Relaxed structures: HgTe

One point defect at a time was put into HgTe: Hg vacancy; Te vacancy. The perfect cell has 36 atoms. Its lattice was held, and the atoms relaxed.

A neutral Hg vacancy in HgTe (P63mc), 36-atom cell, relaxed in r2SCAN (VASP):
{"group": "R3m", "cell": {"a": 13.933, "c": 22.886}, "sites": [["Hg", "3a", 0, 0, 0.2232], ["Hg", "3a", 0, 0, 0.5572], ["Hg", "9b", 0.207, 0.1035, 0.0578], ["Hg", "9b", 0.2197, 0.4394, 0.0524], ["Hg", "9b", 0.221, 0.442, 0.3956], ["Hg", "18c", 0.0104, 0.335, 0.5534], ["Te", "3a", 0, 0, 0.0021], ["Te", "3a", 0, 0, 0.3478], ["Te", "3a", 0, 0, 0.6809], ["Te", "9b", 0.2023, 0.1012, 0.8505], ["Te", "9b", 0.2215, 0.443, 0.8484], ["Te", "9b", 0.2221, 0.4443, 0.1787], ["Te", "18c", 0.0011, 0.3372, 0.3465]]}

A neutral Hg vacancy in HgTe (P63mc), 36-atom cell, relaxed in PBEsol (VASP):
{"group": "R3m", "cell": {"a": 13.807, "c": 22.658}, "sites": [["Hg", "3a", 0, 0, 0.2227], ["Hg", "3a", 0, 0, 0.5565], ["Hg", "9b", 0.2079, 0.104, 0.056], ["Hg", "9b", 0.2201, 0.4402, 0.0534], ["Hg", "9b", 0.2218, 0.4435, 0.396], ["Hg", "18c", 0.0103, 0.3364, 0.5537], ["Te", "3a", 0, 0, 0.3477], ["Te", "3a", 0, 0, 0.6806], ["Te", "3a", 0, 0, 0.9997], ["Te", "9b", 0.1989, 0.0995, 0.8517], ["Te", "9b", 0.2217, 0.4433, 0.8474], ["Te", "9b", 0.2217, 0.4435, 0.1793], ["Te", "18c", 0.0017, 0.3369, 0.3467]]}

A neutral Te vacancy in HgTe (P63mc), 36-atom cell, relaxed in r2SCAN (VASP):
{"group": "R3m", "cell": {"a": 13.933, "c": 22.886}, "sites": [["Hg", "3a", 0, 0, 0.2287], ["Hg", "3a", 0, 0, 0.5536], ["Hg", "3a", 0, 0, 0.8565], ["Hg", "9b", 0.1495, 0.0748, 0.0541], ["Hg", "9b", 0.2194, 0.4388, 0.053], ["Hg", "9b", 0.2207, 0.4414, 0.3881], ["Hg", "18c", 0.0019, 0.3274, 0.2269], ["Te", "3a", 0, 0, 0.3523], ["Te", "3a", 0, 0, 0.6795], ["Te", "9b", 0.2174, 0.1087, 0.1788], ["Te", "9b", 0.2181, 0.4363, 0.5136], ["Te", "9b", 0.2215, 0.4429, 0.1807], ["Te", "18c", 0.0171, 0.3452, 0.6833]]}

A neutral Te vacancy in HgTe (P63mc), 36-atom cell, relaxed in PBEsol (VASP):
{"group": "R3m", "cell": {"a": 13.807, "c": 22.658}, "sites": [["Hg", "3a", 0, 0, 0.2284], ["Hg", "3a", 0, 0, 0.5539], ["Hg", "3a", 0, 0, 0.8554], ["Hg", "9b", 0.1496, 0.0748, 0.0543], ["Hg", "9b", 0.2195, 0.439, 0.0536], ["Hg", "9b", 0.2202, 0.4405, 0.387], ["Hg", "18c", 0.001, 0.328, 0.2266], ["Te", "3a", 0, 0, 0.3525], ["Te", "3a", 0, 0, 0.6799], ["Te", "9b", 0.2177, 0.4353, 0.5129], ["Te", "9b", 0.2177, 0.1088, 0.1791], ["Te", "9b", 0.2214, 0.4428, 0.1811], ["Te", "18c", 0.0182, 0.3461, 0.6837]]}
